Relaxed structures: Hf2AlSi2

In Hf2AlSi2, every Hf atom was replaced by Sc, Zr or Lu. Each began in the structure of Hf2AlSi2, and the atoms and the lattice relaxed within its symmetry.

Hf2AlSi2 (Immm), relaxed in r2SCAN+SOC (our DFT code):
{"group": "Immm", "cell": {"a": 3.839, "b": 5.565, "c": 7.75}, "sites": [["Al", "2b", 0, 0.5, 0.5], ["Hf", "4i", 0, 0, 0.291], ["Si", "4g", 0, 0.287, 0]]}

Hf2AlSi2 (Immm), relaxed in MS-PBEl (VASP):
{"group": "Immm", "cell": {"a": 3.863, "b": 5.56, "c": 7.742}, "sites": [["Al", "2b", 0, 0.5, 0.5], ["Hf", "4i", 0, 0, 0.2916], ["Si", "4g", 0, 0.2862, 0]]}

Hf2AlSi2 (Immm), relaxed in HSE06 (our DFT code):
{"group": "Immm", "cell": {"a": 3.838, "b": 5.598, "c": 7.762}, "sites": [["Al", "2b", 0, 0.5, 0.5], ["Hf", "4i", 0, 0, 0.2901], ["Si", "4g", 0, 0.2875, 0]]}

Hf2AlSi2 (Immm), relaxed in HSEsol (our DFT code):
{"group": "Immm", "cell": {"a": 3.82, "b": 5.556, "c": 7.709}, "sites": [["Al", "2b", 0, 0.5, 0.5], ["Hf", "4i", 0, 0, 0.2904], ["Si", "4g", 0, 0.2872, 0]]}

Hf2AlSi2 (Immm), relaxed in LDA (SIESTA):
{"group": "Immm", "cell": {"a": 3.798, "b": 5.517, "c": 7.638}, "sites": [["Al", "2b", 0, 0.5, 0.5], ["Hf", "4i", 0, 0, 0.2906], ["Si", "4g", 0, 0.2872, 0]]}

Sc2AlSi2 (Immm), relaxed in HSEsol (our DFT code):
{"group": "Immm", "cell": {"a": 3.921, "b": 5.442, "c": 8.008}, "sites": [["Al", "2b", 0, 0.5, 0.5], ["Sc", "4i", 0, 0, 0.2921], ["Si", "4g", 0, 0.288, 0]]}

Zr2AlSi2 (Immm), relaxed in r2SCAN+SOC (our DFT code):
{"group": "Immm", "cell": {"a": 3.869, "b": 5.604, "c": 7.919}, "sites": [["Al", "2b", 0, 0.5, 0.5], ["Si", "4g", 0, 0.2875, 0], ["Zr", "4i", 0, 0, 0.2904]]}

Zr2AlSi2 (Immm), relaxed in MS-PBEl (VASP):
{"group": "Immm", "cell": {"a": 3.886, "b": 5.6, "c": 7.926}, "sites": [["Al", "2b", 0, 0.5, 0.5], ["Si", "4g", 0, 0.2868, 0], ["Zr", "4i", 0, 0, 0.2909]]}

Zr2AlSi2 (Immm), relaxed in HSE06 (our DFT code):
{"group": "Immm", "cell": {"a": 3.86, "b": 5.607, "c": 7.884}, "sites": [["Al", "2b", 0, 0.5, 0.5], ["Si", "4g", 0, 0.2878, 0], ["Zr", "4i", 0, 0, 0.2898]]}

Zr2AlSi2 (Immm), relaxed in HSEsol (our DFT code):
{"group": "Immm", "cell": {"a": 3.843, "b": 5.57, "c": 7.837}, "sites": [["Al", "2b", 0, 0.5, 0.5], ["Si", "4g", 0, 0.2877, 0], ["Zr", "4i", 0, 0, 0.2901]]}

Zr2AlSi2 (Immm), relaxed in LDA (SIESTA):
{"group": "Immm", "cell": {"a": 3.818, "b": 5.565, "c": 7.802}, "sites": [["Al", "2b", 0, 0.5, 0.5], ["Si", "4g", 0, 0.2882, 0], ["Zr", "4i", 0, 0, 0.2895]]}

Lu2AlSi2 (Immm), relaxed in r2SCAN+SOC (our DFT code):
{"group": "Immm", "cell": {"a": 3.996, "b": 5.616, "c": 8.382}, "sites": [["Al", "2b", 0, 0.5, 0.5], ["Lu", "4i", 0, 0, 0.2894], ["Si", "4g", 0, 0.2891, 0]]}

Lu2AlSi2 (Immm), relaxed in HSE06 (our DFT code):
{"group": "Immm", "cell": {"a": 4.033, "b": 5.595, "c": 8.467}, "sites": [["Al", "2b", 0, 0.5, 0.5], ["Lu", "4i", 0, 0, 0.29], ["Si", "4g", 0, 0.2893, 0]]}

Lu2AlSi2 (Immm), relaxed in HSEsol (our DFT code):
{"group": "Immm", "cell": {"a": 4.005, "b": 5.552, "c": 8.394}, "sites": [["Al", "2b", 0, 0.5, 0.5], ["Lu", "4i", 0, 0, 0.2903], ["Si", "4g", 0, 0.2891, 0]]}

Lu2AlSi2 (Immm), held on the lattice of Hf2AlSi2, relaxed in r2SCAN (our DFT code):
{"group": "Immm", "cell": {"a": 3.842, "b": 5.566, "c": 7.756}, "sites": [["Al", "2b", 0, 0.5, 0.5], ["Lu", "4i", 0, 0, 0.2887], ["Si", "4g", 0, 0.2902, 0]]}

Lu2AlSi2 (Immm), held on the lattice of Hf2AlSi2, relaxed in PBEsol (our DFT code):
{"group": "Immm", "cell": {"a": 3.828, "b": 5.565, "c": 7.704}, "sites": [["Al", "2b", 0, 0.5, 0.5], ["Lu", "4i", 0, 0, 0.2886], ["Si", "4g", 0, 0.2906, 0]]}

Lu2AlSi2 (Immm), held on the lattice of Hf2AlSi2, relaxed in r2SCAN+SOC (our DFT code):
{"group": "Immm", "cell": {"a": 3.839, "b": 5.565, "c": 7.751}, "sites": [["Al", "2b", 0, 0.5, 0.5], ["Lu", "4i", 0, 0, 0.2887], ["Si", "4g", 0, 0.2903, 0]]}

Lu2AlSi2 (Immm), held on the lattice of Hf2AlSi2, relaxed in HSE06 (our DFT code):
{"group": "Immm", "cell": {"a": 3.838, "b": 5.6, "c": 7.762}, "sites": [["Al", "2b", 0, 0.5, 0.5], ["Lu", "4i", 0, 0, 0.2879], ["Si", "4g", 0, 0.2907, 0]]}

Lu2AlSi2 (Immm), held on the lattice of Hf2AlSi2, relaxed in HSEsol (our DFT code):
{"group": "Immm", "cell": {"a": 3.82, "b": 5.556, "c": 7.709}, "sites": [["Al", "2b", 0, 0.5, 0.5], ["Lu", "4i", 0, 0, 0.2882], ["Si", "4g", 0, 0.2908, 0]]}
